Computed properties of Ta10ZrV (C2/m)

Ta10ZrV was derived from Ta5V (Cmmm) by replacing 50% of the V by Zr in an ordered pattern.

Structure relaxed by PBEsol in our DFT code. Relaxed separately: the hybrid HSE06 (our DFT code) and the machine-learned potential PET-OMat-S.

Computing times, on virtual CPUs of a shared AMD EPYC server
Method | k-points | One run
PBEsol (our DFT code) | 6×6×4 | 76 s on 1 CPU
r2SCAN (our DFT code) | 6×6×4 | 76 s on 1 CPU
mBEEF (VASP) | 6×6×4 | not given
HSE06 (our DFT code) | 6×6×4 | 95 s on 6 CPUs
HISS (our DFT code) | 6×6×4 | 1.9 min on 6 CPUs
PET-OMat-S | n/a | under 1 s on 1 CPU
One run is the wall time to compute the 12-atom cell from scratch, at fixed geometry with those k-points, plus any analysis of its bands, orbitals and charges, which differs between methods.

HSE06 tends to make a metal's bands too wide and its moments too large, so a GGA is often nearer to measurement. The density of states is a broadened average over interpolated bands, and can be 20% or more from the value at the Fermi level itself.

The crystal is monoclinic (C2/m). Its primitive cell in POSCAR format:
Ta10ZrV
1.0
3.2734 4.6386 -0.0232
3.2734 -4.6386 0.0232
0 2.3538 -6.9528
Zr V Ta
1 1 10
Direct
0.5 0 0
0 0.5 0
0 0 0
0.5 0.5 0
0.1592 0.8254 0.3333
0.6746 0.3408 0.3333
0.3254 0.6592 0.6667
0.8408 0.1746 0.6667
0.3339 0.1661 0.6658
0.8322 0.6678 0.6682
0.6661 0.8339 0.3342
0.1678 0.3322 0.3318

Formation energy (eV/atom): PBEsol gives 0.076, HSE06 gives 0.090, PET-OMat-S gives 0.070
Volume per atom (Å³): PBEsol gives 17.57, HSE06 gives 18.07, PET-OMat-S gives 18.22
Bulk modulus (GPa): PBEsol gives 191, PET-OMat-S gives 170
Density of states within 0.4 eV of E_F (states/eV per atom): PBEsol gives 1.42, HSE06 gives 1.17
Shear modulus (GPa): PBEsol gives 59, PET-OMat-S gives 29
Debye temperature from elasticity (K): PBEsol gives 253, PET-OMat-S gives 179

It has no band gap in PBEsol, and the states at the Fermi level are mainly Ta d. It has none in HSE06 or HISS either.

At 0 K, PBEsol finds no imaginary vibration at the zone centre, though HSE06 finds it unstable, with imaginary vibration at the zone centre (down to 55i cm⁻¹). In PBEsol it is unstable against its elements.